PbZn5S2Se4 (Cm)

This crystal was built from PbCd5S2Se4 (Cm; itself made from CdSe by substitution) by replacing Cd by Zn.

How was it computed?
We optimised the atoms and lattice with plane-wave PBEsol in VASP, keeping the symmetry. We then ran the hybrid HSE06@PBE (GPAW) on the result. For comparison we relaxed it with the machine-learned potential MACE-MPA-0.

Computing times, on virtual CPUs of a shared server
Method | k-points | One run
PBEsol (VASP) | 6×3×6 | not given
r2SCAN+rVV10 (VASP) | 6×3×6 | not given
HSE06@PBE (GPAW) | 3×2×3 | 4.2 min on 6 CPUs
MACE-MPA-0 | n/a | under 1 s on 1 CPU
One run is the wall time to compute the 12-atom cell from scratch, at fixed geometry with those k-points, plus any analysis of its bands, orbitals and charges, which differs between methods.

A machine-learned potential finds that this structure, once disturbed, distorts and gains at least 5 meV per atom. Spin-orbit coupling is left out of the properties listed below, though the crystal holds Pb. The formation energy's elemental references include the S8 molecule.

Where are the atoms?
data_PbZn5S2Se4
_symmetry_space_group_name_H-M 'Cm'
_symmetry_Int_Tables_number 8
_cell_length_a 17.572
_cell_length_b 3.97
_cell_length_c 8.043
_cell_angle_alpha 90
_cell_angle_beta 98.21
_cell_angle_gamma 90
loop_
_atom_site_label
_atom_site_fract_x
_atom_site_fract_y
_atom_site_fract_z
S1 0.0873 0 0.7886
S2 0.4398 0 0.5194
Se1 0.4204 0 0.9532
Se2 0.7524 0 0.596
Se3 0.0774 0 0.2906
Se4 0.7275 0 0.0753
Zn1 0.0052 0 0.9955
Zn2 0.3381 0 0.6703
Zn3 0.6575 0 0.7927
Zn4 0.6593 0 0.3184
Zn5 0.0061 0 0.5349
Pb1 0.3291 0 0.215

What is known of its stability?
At 0 K, MACE-MPA-0 finds a vibration that is very soft or unstable.

What does the calculation predict?
Property | PBEsol | HSE06@PBE | MACE-MPA-0
Band gap (eV) | 0.83 | 1.66 | n/a
Formation energy (eV/atom) | −0.589 | n/a | −0.635
Volume per atom (Å³) | 23.14 | n/a | 24.78
Harmonic-mean electron mass (m_e) | 0.180 | n/a | n/a

In PBEsol the gap is indirect; the valence edge is mainly S p and Se p; the conduction edge is mainly Zn s and Se s.